Relaxed structures: Ba8AuAg3

One point defect at a time was put into Ba8AuAg3: Ag vacancy; Ba vacancy (next to 3 Ag). The perfect cell has 24 atoms. Its lattice was held, and the atoms relaxed.

A neutral Ag vacancy in Ba8AuAg3 (R-3m), 24-atom cell, relaxed in r2SCAN:
{"group": "C2/m", "cell": {"a": 16.76, "b": 9.676, "c": 16.287, "beta": 110.06}, "sites": [["Ag", "2a", 0, 0, 0], ["Ag", "4e", 0.25, 0.25, 0], ["Ag", "4f", 0.25, 0.25, 0.5], ["Au", "2b", 0, 0.5, 0], ["Au", "2c", 0, 0, 0.5], ["Ba", "4i", 0.1239, 0.5, 0.8818], ["Ba", "4i", 0.1242, 0, 0.3827], ["Ba", "4i", 0.1268, 0, 0.8805], ["Ba", "4i", 0.1278, 0.5, 0.3786], ["Ba", "8j", 0.1213, 0.2548, 0.1185], ["Ba", "8j", 0.123, 0.2418, 0.6207]]}

A neutral Ag vacancy in Ba8AuAg3 (R-3m), 24-atom cell, relaxed in PBEsol:
{"group": "C2/m", "cell": {"a": 16.444, "b": 9.494, "c": 15.662, "beta": 110.49}, "sites": [["Ag", "2a", 0, 0, 0], ["Ag", "4e", 0.25, 0.25, 0], ["Ag", "4f", 0.25, 0.25, 0.5], ["Au", "2b", 0, 0.5, 0], ["Au", "2c", 0, 0, 0.5], ["Ba", "4i", 0.1237, 0.5, 0.8808], ["Ba", "4i", 0.1238, 0, 0.3809], ["Ba", "4i", 0.1267, 0, 0.8796], ["Ba", "4i", 0.127, 0.5, 0.3787], ["Ba", "8j", 0.1218, 0.255, 0.1198], ["Ba", "8j", 0.1234, 0.2422, 0.6215]]}

A neutral Ba vacancy (next to 3 Ag) in Ba8AuAg3 (R-3m), 24-atom cell, relaxed in r2SCAN:
{"group": "R3m", "cell": {"a": 9.676, "c": 45.895}, "sites": [["Ag", "9b", 0.0081, 0.504, 0.2457], ["Ag", "9b", 0.0999, 0.1998, 0.1009], ["Au", "3a", 0, 0, 0.2446], ["Au", "3a", 0, 0, 0.7473], ["Ba", "3a", 0, 0, 0.3776], ["Ba", "3a", 0, 0, 0.6212], ["Ba", "3a", 0, 0, 0.8749], ["Ba", "9b", 0.0074, 0.5037, 0.8712], ["Ba", "9b", 0.1702, 0.3404, 0.4539], ["Ba", "9b", 0.1703, 0.3406, 0.9521], ["Ba", "9b", 0.1714, 0.3427, 0.7131]]}

A neutral Ba vacancy (next to 3 Ag) in Ba8AuAg3 (R-3m), 24-atom cell, relaxed in PBEsol:
{"group": "R3m", "cell": {"a": 9.494, "c": 44.015}, "sites": [["Ag", "9b", 0.0086, 0.5043, 0.2439], ["Ag", "9b", 0.1003, 0.2007, 0.1049], ["Au", "3a", 0, 0, 0.2441], ["Au", "3a", 0, 0, 0.7471], ["Ba", "3a", 0, 0, 0.3779], ["Ba", "3a", 0, 0, 0.6202], ["Ba", "3a", 0, 0, 0.8731], ["Ba", "9b", 0.0117, 0.5058, 0.869], ["Ba", "9b", 0.1691, 0.3382, 0.9514], ["Ba", "9b", 0.1698, 0.3395, 0.4546], ["Ba", "9b", 0.1743, 0.3486, 0.7143]]}
